Relaxed structures: BeF2

In BeF2, one Be atom in 9 was replaced by B, Al or Ga. All runs used one cell of 27 atoms, in which the atoms and the lattice relaxed.

B substituting for Be in BeF2 (P3121), 1 in 9, relaxed in PBE:
27
Lattice="4.9465 0.0005 5.4109 -2.4702 4.2567 5.4084 -2.4704 -4.2562 5.4079" pbc="T T T"
Be -1.253 2.161 3.613
F 0.017 -1.804 4.433
F -0.035 1.817 4.571
Be -1.225 -2.076 5.318
Be 1.214 2.035 5.419
F -1.542 -0.921 6.263
F 3.347 -0.883 6.323
F -0.796 -3.432 6.363
F 1.492 0.914 6.422
Be -2.469 -0.001 7.16
Be 2.465 -0.005 7.264
F -1.502 0.92 8.007
F -0.871 3.459 7.991
F 0.822 -3.452 8.073
F -3.348 -0.888 8.095
F 1.545 -0.933 8.159
F 3.37 0.887 8.172
Be -1.21 2.043 9.003
Be 1.238 -2.088 9.108
F 0.042 1.82 9.845
F 2.482 -2.561 9.919
F 2.477 2.559 9.921
F -0.006 -1.823 9.995
Be 1.254 2.164 10.809
F 1.57 0.889 11.664
F -1.593 -0.797 11.833
B -2.462 0.008 12.62

B substituting for Be in BeF2 (P3121), 1 in 9, relaxed in r2SCAN:
27
Lattice="4.8711 0.0075 5.3276 -2.4405 4.195 5.338 -2.4409 -4.1806 5.3266" pbc="T T T"
Be -1.235 2.148 3.581
F -0.006 -1.785 4.291
F -0.051 1.83 4.556
Be -1.204 -2.061 5.205
Be 1.19 2.029 5.395
F -1.53 -0.89 6.102
F -0.75 -3.345 6.243
F 3.28 -0.83 6.232
F 1.431 0.927 6.407
Be -2.427 0.002 7.019
Be 2.409 0.002 7.199
F -0.903 3.381 7.808
F -3.295 -0.881 7.943
F -1.448 0.886 7.855
F 0.757 -3.413 8.017
F 1.51 -0.941 8.063
F 3.305 0.863 8.118
Be -1.197 2.023 8.824
Be 1.201 -2.086 8.999
F 0.04 1.843 9.673
F 2.438 -2.58 9.771
F 2.431 2.596 9.773
F 0.004 -1.794 9.911
Be 1.222 2.181 10.644
F 1.54 0.913 11.476
F -1.537 -0.75 11.683
B -2.438 0.023 12.438

Al substituting for Be in BeF2 (P3121), 1 in 9, spin-polarized, relaxed in PBE:
27
Lattice="4.9608 0.1014 5.1917 -2.3932 4.3626 5.1927 -2.5941 -4.5076 5.2158" pbc="T T T"
Be -1.174 2.168 3.474
F -0.084 -2.023 4.372
F 0.079 2.017 4.401
Be -1.379 -2.335 5.181
F -1.2 -3.637 6.078
F -1.69 -1.098 6.073
F 3.336 -0.94 6.103
F 1.768 1.097 6.054
Be -2.572 -0.188 6.991
Be 2.61 0.14 6.961
F 0.932 -2.911 7.355
F -1.079 2.951 7.471
F -3.584 -1.085 7.774
F 3.656 0.989 7.77
F 1.645 -0.553 7.983
F -1.624 0.535 8.002
Be 1.222 -1.94 8.556
Be -1.278 1.916 8.649
F 2.392 -2.528 9.414
F -0.046 -1.753 9.459
F 0.019 1.798 9.512
F 2.49 2.47 9.507
Be -1.209 -2.171 10.413
Be 1.249 2.166 10.413
F 1.586 0.944 11.335
F -1.477 -0.938 11.382
Al -2.562 -0.064 12.527

Al substituting for Be in BeF2 (P3121), 1 in 9, spin-polarized, relaxed in r2SCAN:
27
Lattice="4.8446 0.0583 5.0569 -2.3577 4.2277 5.0439 -2.5549 -4.4524 5.1374" pbc="T T T"
F -1.137 0.825 2.614
Be -1.089 2.138 3.446
F -0.13 -2.229 4.16
F 0.122 2.095 4.407
Be -1.445 -2.499 4.917
F -1.811 -1.242 5.733
F -1.325 -3.756 5.851
F 3.225 -0.94 5.976
F 1.763 1.146 6.074
Be -2.509 -0.306 6.747
Be 2.595 0.127 6.888
F 0.539 -2.693 7.159
F -1.071 2.772 7.218
F -3.492 -1.121 7.614
F -1.423 0.323 7.657
F 1.653 -0.543 7.916
Be -1.232 1.698 8.346
Be 1.107 -1.91 8.372
F 2.268 -2.744 8.974
F 0.013 1.665 9.252
F 2.434 2.371 9.272
F 0.031 -1.664 9.455
Be 1.208 2.049 10.158
Be -1.147 -2.078 10.357
F 1.54 0.857 11.085
F -1.422 -0.864 11.315
Al -2.703 -0.094 12.271

Ga substituting for Be in BeF2 (P3121), 1 in 9, spin-polarized, relaxed in PBE (doubtful):
27
Lattice="4.9448 0.109 5.2199 -2.3718 4.4034 5.2139 -2.6067 -4.593 5.2566" pbc="T T T"
Be -1.182 2.162 3.403
F 0.168 1.965 4.173
F 0.053 -2.031 4.665
Be -1.332 -2.275 5.336
F 3.281 -0.937 6.045
F 1.695 1.068 5.964
F -1.33 -3.595 6.202
F -1.658 -1.034 6.225
Be 2.529 0.135 6.903
Be -2.621 -0.189 7.122
F 1.102 -3.003 7.452
F -1.2 2.852 7.61
F 3.544 1.013 7.714
F -3.685 -1.146 7.768
F 1.565 -0.558 7.919
F -1.776 0.48 8.26
Be 1.295 -1.949 8.578
Be -1.286 1.861 8.817
F 2.521 -2.354 9.46
F 0.013 -1.884 9.481
F 0.118 1.743 9.516
F 2.564 2.448 9.609
Be -1.227 -2.265 10.355
Be 1.287 2.156 10.481
F -1.565 -1.034 11.258
F 1.591 0.994 11.479
Ga -2.567 -0.151 12.655

Ga substituting for Be in BeF2 (P3121), 1 in 9, spin-polarized, relaxed in r2SCAN:
27
Lattice="4.8117 0.0754 5.0622 -2.2937 4.2745 5.0172 -2.5463 -4.5641 5.1359" pbc="T T T"
Be -1.052 2.112 3.34
F 0.34 2.027 4.026
F 0.081 -2.19 4.503
Be -1.339 -2.431 5.052
F -1.798 -1.156 5.801
F 3.111 -0.932 5.848
F -1.439 -3.687 5.973
F 1.613 1.114 5.984
Be -2.6 -0.302 6.816
Be 2.484 0.12 6.791
F 0.709 -2.816 7.202
F -1.211 2.705 7.248
F 3.587 0.905 7.549
F -3.617 -1.211 7.552
F 1.585 -0.558 7.845
F -1.601 0.295 7.85
Be 1.249 -1.969 8.358
Be -1.199 1.682 8.419
F 2.535 -2.629 8.917
F 0.214 1.661 9.063
F 2.623 2.31 9.432
F 0.216 -1.871 9.512
Be 1.267 2.046 10.142
Be -1.114 -2.21 10.218
F -1.516 -0.981 11.062
F 1.437 0.893 11.155
Ga -2.668 -0.2 12.34
